Relaxed structures: AgCu3

One point defect at a time was put into AgCu3: Cu vacancy (next to 12 Cu); Cu vacancy (next to 4 Ag and 8 Cu); Ag vacancy. The perfect cell has 32 atoms. Its lattice was held, and the atoms relaxed.

AgCu3 (P4/mmm), relaxed in r2SCAN (our DFT code):
{"group": "P4/mmm", "cell": {"a": 2.711, "c": 7.044}, "sites": [["Ag", "1b", 0, 0, 0.5], ["Cu", "1a", 0, 0, 0], ["Cu", "2h", 0.5, 0.5, 0.2247]]}

AgCu3 (P4/mmm), relaxed in PBEsol (our DFT code):
{"group": "P4/mmm", "cell": {"a": 2.694, "c": 7.009}, "sites": [["Ag", "1b", 0, 0, 0.5], ["Cu", "1a", 0, 0, 0], ["Cu", "2h", 0.5, 0.5, 0.2266]]}

AgCu3 (P4/mmm), relaxed in SOGGA (VASP):
{"group": "P4/mmm", "cell": {"a": 2.683, "c": 6.991}, "sites": [["Ag", "1b", 0, 0, 0.5], ["Cu", "1a", 0, 0, 0], ["Cu", "2h", 0.5, 0.5, 0.2274]]}

AgCu3 (P4/mmm), relaxed in r2SCAN+SOC (our DFT code):
{"group": "P4/mmm", "cell": {"a": 2.711, "c": 7.043}, "sites": [["Ag", "1b", 0, 0, 0.5], ["Cu", "1a", 0, 0, 0], ["Cu", "2h", 0.5, 0.5, 0.2248]]}

A neutral Cu vacancy (next to 12 Cu) in AgCu3 (P4/mmm), 32-atom cell, relaxed in r2SCAN (our DFT code):
{"group": "I4/mmm", "cell": {"a": 7.669, "c": 14.089}, "sites": [["Ag", "4d", 0, 0.5, 0.25], ["Ag", "4e", 0, 0, 0.2478], ["Ag", "8f", 0.25, 0.25, 0.25], ["Cu", "2b", 0, 0, 0.5], ["Cu", "4c", 0, 0.5, 0], ["Cu", "8h", 0.2452, 0.2452, 0.5], ["Cu", "16n", 0, 0.2421, 0.1072], ["Cu", "16n", 0, 0.2502, 0.3866]]}

A neutral Cu vacancy (next to 12 Cu) in AgCu3 (P4/mmm), 32-atom cell, relaxed in PBEsol (our DFT code):
{"group": "I4/mmm", "cell": {"a": 7.619, "c": 14.017}, "sites": [["Ag", "4d", 0, 0.5, 0.25], ["Ag", "4e", 0, 0, 0.2482], ["Ag", "8f", 0.25, 0.25, 0.25], ["Cu", "2b", 0, 0, 0.5], ["Cu", "4c", 0, 0.5, 0], ["Cu", "8h", 0.2452, 0.2452, 0.5], ["Cu", "16n", 0, 0.2424, 0.1083], ["Cu", "16n", 0, 0.2504, 0.3857]]}

A neutral Cu vacancy (next to 12 Cu) in AgCu3 (P4/mmm), 32-atom cell, relaxed in SOGGA (VASP):
{"group": "I4/mmm", "cell": {"a": 7.588, "c": 13.983}, "sites": [["Ag", "4d", 0, 0.5, 0.25], ["Ag", "4e", 0, 0, 0.2486], ["Ag", "8f", 0.25, 0.25, 0.25], ["Cu", "2b", 0, 0, 0.5], ["Cu", "4c", 0, 0.5, 0], ["Cu", "8h", 0.2452, 0.2452, 0.5], ["Cu", "16n", 0, 0.2426, 0.1089], ["Cu", "16n", 0, 0.2505, 0.3853]]}

A neutral Cu vacancy (next to 12 Cu) in AgCu3 (P4/mmm), 32-atom cell, relaxed in r2SCAN+SOC (our DFT code):
{"group": "I4/mmm", "cell": {"a": 7.668, "c": 14.087}, "sites": [["Ag", "4d", 0, 0.5, 0.25], ["Ag", "4e", 0, 0, 0.2479], ["Ag", "8f", 0.25, 0.25, 0.25], ["Cu", "2b", 0, 0, 0.5], ["Cu", "4c", 0, 0.5, 0], ["Cu", "8h", 0.2453, 0.2453, 0.5], ["Cu", "16n", 0, 0.2421, 0.1073], ["Cu", "16n", 0, 0.2502, 0.3866]]}

A neutral Cu vacancy (next to 4 Ag and 8 Cu) in AgCu3 (P4/mmm), 32-atom cell, relaxed in r2SCAN (our DFT code):
{"group": "I4mm", "cell": {"a": 7.669, "c": 14.089}, "sites": [["Ag", "8d", 0, 0.2484, 0.2466], ["Ag", "8d", 0, 0.2513, 0.7506], ["Cu", "2a", 0, 0, 0.3849], ["Cu", "2a", 0, 0, 0.6134], ["Cu", "2a", 0, 0, 0.8871], ["Cu", "4b", 0, 0.5, 0.1108], ["Cu", "4b", 0, 0.5, 0.3895], ["Cu", "8c", 0.2462, 0.2462, 0.6123], ["Cu", "8c", 0.2491, 0.2491, 0.8879], ["Cu", "8d", 0, 0.2429, 0.0034], ["Cu", "8d", 0, 0.2485, 0.4993]]}

A neutral Cu vacancy (next to 4 Ag and 8 Cu) in AgCu3 (P4/mmm), 32-atom cell, relaxed in PBEsol (our DFT code):
{"group": "I4mm", "cell": {"a": 7.619, "c": 14.017}, "sites": [["Ag", "8d", 0, 0.2483, 0.2466], ["Ag", "8d", 0, 0.2513, 0.7506], ["Cu", "2a", 0, 0, 0.3841], ["Cu", "2a", 0, 0, 0.6143], ["Cu", "2a", 0, 0, 0.8862], ["Cu", "4b", 0, 0.5, 0.1118], ["Cu", "4b", 0, 0.5, 0.3885], ["Cu", "8c", 0.2463, 0.2463, 0.6133], ["Cu", "8c", 0.2493, 0.2493, 0.8869], ["Cu", "8d", 0, 0.2429, 0.0034], ["Cu", "8d", 0, 0.2487, 0.4994]]}

A neutral Cu vacancy (next to 4 Ag and 8 Cu) in AgCu3 (P4/mmm), 32-atom cell, relaxed in SOGGA (VASP):
{"group": "I4mm", "cell": {"a": 7.588, "c": 13.983}, "sites": [["Ag", "8d", 0, 0.2482, 0.2467], ["Ag", "8d", 0, 0.2514, 0.7506], ["Cu", "2a", 0, 0, 0.3838], ["Cu", "2a", 0, 0, 0.6147], ["Cu", "2a", 0, 0, 0.8856], ["Cu", "4b", 0, 0.5, 0.1122], ["Cu", "4b", 0, 0.5, 0.3881], ["Cu", "8c", 0.2463, 0.2463, 0.6137], ["Cu", "8c", 0.2492, 0.2492, 0.8865], ["Cu", "8d", 0, 0.2428, 0.0035], ["Cu", "8d", 0, 0.2487, 0.4994]]}

A neutral Cu vacancy (next to 4 Ag and 8 Cu) in AgCu3 (P4/mmm), 32-atom cell, relaxed in r2SCAN+SOC (our DFT code):
{"group": "I4mm", "cell": {"a": 7.668, "c": 14.087}, "sites": [["Ag", "8d", 0, 0.2484, 0.2466], ["Ag", "8d", 0, 0.2513, 0.7506], ["Cu", "2a", 0, 0, 0.3848], ["Cu", "2a", 0, 0, 0.6135], ["Cu", "2a", 0, 0, 0.887], ["Cu", "4b", 0, 0.5, 0.1109], ["Cu", "4b", 0, 0.5, 0.3895], ["Cu", "8c", 0.2462, 0.2462, 0.6124], ["Cu", "8c", 0.2491, 0.2491, 0.8879], ["Cu", "8d", 0, 0.2429, 0.0034], ["Cu", "8d", 0, 0.2485, 0.4993]]}

A neutral Ag vacancy in AgCu3 (P4/mmm), 32-atom cell, relaxed in r2SCAN (our DFT code):
{"group": "I4/mmm", "cell": {"a": 7.669, "c": 14.089}, "sites": [["Ag", "2b", 0, 0, 0.5], ["Ag", "4c", 0, 0.5, 0], ["Ag", "8h", 0.234, 0.234, 0], ["Cu", "4d", 0, 0.5, 0.25], ["Cu", "4e", 0, 0, 0.2537], ["Cu", "8f", 0.25, 0.25, 0.25], ["Cu", "16n", 0, 0.246, 0.1388], ["Cu", "16n", 0, 0.2517, 0.3651]]}

A neutral Ag vacancy in AgCu3 (P4/mmm), 32-atom cell, relaxed in PBEsol (our DFT code):
{"group": "I4/mmm", "cell": {"a": 7.619, "c": 14.017}, "sites": [["Ag", "2b", 0, 0, 0.5], ["Ag", "4c", 0, 0.5, 0], ["Ag", "8h", 0.2352, 0.2352, 0], ["Cu", "4d", 0, 0.5, 0.25], ["Cu", "4e", 0, 0, 0.2537], ["Cu", "8f", 0.25, 0.25, 0.25], ["Cu", "16n", 0, 0.2457, 0.1377], ["Cu", "16n", 0, 0.2517, 0.366]]}

A neutral Ag vacancy in AgCu3 (P4/mmm), 32-atom cell, relaxed in SOGGA (VASP):
{"group": "I4/mmm", "cell": {"a": 7.588, "c": 13.983}, "sites": [["Ag", "2b", 0, 0, 0.5], ["Ag", "4c", 0, 0.5, 0], ["Ag", "8h", 0.2356, 0.2356, 0], ["Cu", "4d", 0, 0.5, 0.25], ["Cu", "4e", 0, 0, 0.2539], ["Cu", "8f", 0.25, 0.25, 0.25], ["Cu", "16n", 0, 0.2456, 0.1372], ["Cu", "16n", 0, 0.2518, 0.3665]]}

A neutral Ag vacancy in AgCu3 (P4/mmm), 32-atom cell, relaxed in r2SCAN+SOC (our DFT code):
{"group": "I4/mmm", "cell": {"a": 7.668, "c": 14.087}, "sites": [["Ag", "2b", 0, 0, 0.5], ["Ag", "4c", 0, 0.5, 0], ["Ag", "8h", 0.234, 0.234, 0], ["Cu", "4d", 0, 0.5, 0.25], ["Cu", "4e", 0, 0, 0.2537], ["Cu", "8f", 0.25, 0.25, 0.25], ["Cu", "16n", 0, 0.246, 0.1387], ["Cu", "16n", 0, 0.2517, 0.3652]]}
